Cubic LaYCu4 from first principles

LaYCu4 was built from LaYRu4 (F-43m) by replacing Ru by Cu.

We optimised the atoms and lattice with plane-wave PBEsol in our DFT code, keeping the symmetry. For comparison we relaxed it with the machine-learned potential SevenNet-0.

Computing times, on virtual CPUs of a shared AMD EPYC server
Method | k-points | One run
PBEsol (our DFT code) | 9×9×9 | 28 s on 1 CPU
r2SCAN (our DFT code) | 9×9×9 | 35 s on 1 CPU
HSE06 (our DFT code) | 7×7×7 | 63 s on 6 CPUs
SevenNet-0 | n/a | under 1 s on 1 CPU
One run is the wall time to compute the 6-atom cell from scratch, at fixed geometry with those k-points, plus any analysis of its bands, orbitals and charges, which differs between methods.

The plasma energy is the unscreened one, from the bands' slopes on the Fermi surface, which was sampled on a fine grid of its own, and not on the k-mesh. It is not the plasmon's energy, which is shifted by transitions between bands. Among metals that have been measured, Drude fits to optical data mostly come within 10% of such values for simple and noble metals. They are up to about 40% lower for transition metals and their compounds, and lower still for strongly correlated ones. The product ρλ of resistivity and mean free path follows from the Fermi surface alone, which was sampled on a fine grid of its own, and not on the k-mesh. It assumes one mean free path λ for all electrons, and gives neither ρ nor λ by itself. The smaller it is, the less resistivity a thin film's or wire's surfaces add. As a guide to real films it is rough: among metals that have been measured, fits to resistivity against thickness match it for some, and are larger for most, at times tenfold.

Method | Formation energy (eV/atom) | Volume per atom (Å³) | Drude plasma energy (mean over directions), in eV | Resistivity times mean free path, ρλ (mean over directions), in 10⁻¹⁶ Ω m²
PBEsol | −0.085 | 17.04 | 4.02 | 9.5
SevenNet-0 | −0.139 | 18.07 | n/a | n/a

It has no band gap in PBEsol. It has none in HSE06 either.

At 0 K, PBEsol finds an imaginary vibration in a supercell of 48 atoms, which may only come from too few k-points, though PBEsol in the program VASP finds no imaginary vibration at the zone centre.

The crystal is cubic (F-43m). Its primitive cell in extended XYZ format, in Å:
6
Lattice="0 3.7116 3.7116 3.7116 0 3.7116 3.7116 3.7116 0" pbc="T T T"
Y 5.567 5.567 5.567
Cu 4.629 2.794 4.629
Cu 4.629 4.629 2.794
Cu 2.794 2.794 2.794
Cu 2.794 4.629 4.629
La 0 0 0